Orthorhombic CoCu2S4 from first principles

CoCu2S4 was modelled from Co3S4 (Fd-3m) by replacing 66.7% of the Co by Cu in an ordered pattern.

The geometry is from r2SCAN (VASP, 500 eV cutoff) under symmetry constraints. Values from PBEsol (VASP) and the machine-learned potential SevenNet-0 follow a separate relaxation.

Computing times, on virtual CPUs of a shared Intel Xeon server
Method | k-points | One run
r2SCAN (VASP) | 6×6×6 | not given
r2SCAN (GPAW) | 6×6×6 | 10 min on 8 CPUs
PBEsol (VASP) | 6×6×6 | not given
TPSS (VASP) | 6×6×6 | not given
SevenNet-0 | n/a | under 1 s on 1 CPU
One run is the wall time to compute the 14-atom cell from scratch, at fixed geometry with those k-points, plus any analysis of its bands, orbitals and charges, which differs between methods.

The properties listed below are for a state with no moment on Co. The formation energy's elemental references include the S8 molecule. The density of states is a broadened average over interpolated bands, and can be 20% or more from the value at the Fermi level itself.

The crystal is orthorhombic (Imma). Its primitive cell in extended XYZ format, in Å:
14
Lattice="0 4.7496 4.7496 4.804 -0.0328 4.7824 4.804 4.7824 -0.0328" pbc="T T T"
S 3.443 3.496 3.496
S 8.567 5.871 5.871
S 5.964 5.784 8.465
S 5.964 8.465 5.784
S 6.047 6.09 3.409
S 6.047 3.409 6.09
S 8.567 8.378 8.378
S 3.443 6.003 6.003
Cu 3.603 3.579 1.171
Cu 3.603 1.171 3.579
Cu 7.209 7.124 7.124
Cu 4.801 4.75 4.75
Co 1.201 3.562 3.562
Co 1.201 1.187 1.187

Property | Method and value
Formation energy (eV/atom) | r2SCAN gives −0.317, PBEsol gives −0.303, SevenNet-0 gives −0.211
Volume per atom (Å³) | r2SCAN gives 15.70, PBEsol gives 15.27, SevenNet-0 gives 16.05
Bulk modulus (GPa) | SevenNet-0 gives 100
Density of states within 0.4 eV of E_F (states/eV per atom) | r2SCAN gives 0.61, PBEsol gives 0.67

It has no band gap in r2SCAN, and the states at the Fermi level are mainly S p and Cu d.

At 0 K, SevenNet-0 finds no imaginary vibration at the zone centre. Its r2SCAN energy of mixing from Co3S4 and Cu3S4 in the Fd-3m structure is −86 meV/atom.